Trigonal Zr4S5Se3 from first principles

This crystal was built from Sn4S5Se3 (P3m1; itself made from SnS2 by substitution) by replacing Sn by Zr.

Method
Structure relaxed by PBE+D3(BJ) in the program GPAW. Also run on that structure: the hybrid HSE06 (VASP) and r2SCAN (VASP). Relaxed separately: the machine-learned potential PET-OMat-S+D3(BJ).

Computing times, on virtual CPUs of a shared server
Method | k-points | One run
PBE+D3(BJ) (GPAW) | 7×7×1 | 4.4 min on 4 CPUs
r2SCAN (VASP) | 7×7×1 | not given
HSE06 (VASP) | 4×4×1 | not given
PET-OMat-S+D3(BJ) | n/a | under 1 s on 1 CPU
One run is the wall time to compute the 12-atom cell from scratch, at fixed geometry with those k-points, plus any analysis of its bands, orbitals and charges, which differs between methods.

The formation energy's elemental references include the S8 molecule.

Properties
Property | Method and value
Band gap (eV) | PBE+D3(BJ) gives 0.06, HSE06 gives 0.69, r2SCAN gives 0.31
Formation energy (eV/atom) | PBE+D3(BJ) gives −1.559, PET-OMat-S+D3(BJ) gives −1.546
Volume per atom (Å³) | PBE+D3(BJ) gives 22.61, PET-OMat-S+D3(BJ) gives 22.78
Bulk modulus (GPa) | PET-OMat-S+D3(BJ) gives 40
Harmonic-mean electron mass (m_e) | r2SCAN gives 0.544
Harmonic-mean hole mass (m_e) | r2SCAN gives 0.28

Stability
At 0 K, PET-OMat-S+D3(BJ) finds no imaginary vibration in a supercell of 48 atoms.

Structure
The crystal is trigonal (P3m1). Its primitive cell in POSCAR format:
Zr4S5Se3
1.0
3.6672 0 0
-1.8336 3.1759 0
0 0 23.2994
S Se Zr
5 3 4
Direct
0.6667 0.3333 0.0656
0 0 0.1854
0.6667 0.3333 0.3092
0 0 0.6897
0.6667 0.3333 0.8135
0 0 0.4297
0.6667 0.3333 0.5692
0 0 0.9342
0.3333 0.6667 0.0051
0.3333 0.6667 0.2472
0.3333 0.6667 0.4995
0.3333 0.6667 0.7517